Relaxed structures: BaPbTiSnO6

The Pb and Ba atoms of BaPbTiSnO6 were arranged in different patterns on the sites that they share. All patterns used one cell of 20 atoms with 4 of these sites, and the atoms and the lattice relaxed.

BaPbTiSnO6 (I-4m2), relaxed in PBE (GPAW):
{"group": "I-4m2", "cell": {"a": 5.758, "c": 8.143}, "sites": [["Ba", "2b", 0, 0, 0.5], ["O", "4f", 0, 0.5, 0.5058], ["O", "8h", 0.2442, 0.2558, 0.75], ["Pb", "2a", 0, 0, 0], ["Sn", "2c", 0, 0.5, 0.25], ["Ti", "2d", 0, 0.5, 0.75]]}

BaPbTiSnO6 (I-4m2), relaxed in PBEsol (SIESTA):
{"group": "I-4m2", "cell": {"a": 5.715, "c": 8.081}, "sites": [["Ba", "2b", 0, 0, 0.5], ["O", "4f", 0, 0.5, 0.5074], ["O", "8h", 0.2426, 0.2574, 0.75], ["Pb", "2a", 0, 0, 0], ["Sn", "2c", 0, 0.5, 0.25], ["Ti", "2d", 0, 0.5, 0.75]]}

BaPbTiSnO6 (P42/mmc), unstable to distortion according to a learned potential, relaxed in PBEsol (SIESTA):
{"group": "P4_2/mmc", "cell": {"a": 5.713, "c": 8.086}, "sites": [["Ba", "2f", 0.5, 0.5, 0.25], ["O", "4i", 0, 0.5, 0.2574], ["O", "8q", 0.2415, 0.2564, 0.5], ["Pb", "2e", 0, 0, 0.25], ["Sn", "2c", 0, 0.5, 0], ["Ti", "2d", 0, 0.5, 0.5]]}

BaPbTiSnO6 (P4/nmm), relaxed in PBEsol (SIESTA):
{"group": "P4/nmm", "origin": 2, "cell": {"a": 5.718, "c": 8.075}, "sites": [["Ba", "2b", 0.25, 0.75, 0.5], ["O", "2c", 0.25, 0.25, 0.5076], ["O", "2c", 0.25, 0.25, 0.9927], ["O", "8j", 0.0074, 0.0074, 0.7527], ["Pb", "2a", 0.25, 0.75, 0], ["Sn", "2c", 0.25, 0.25, 0.2481], ["Ti", "2c", 0.25, 0.25, 0.7533]]}
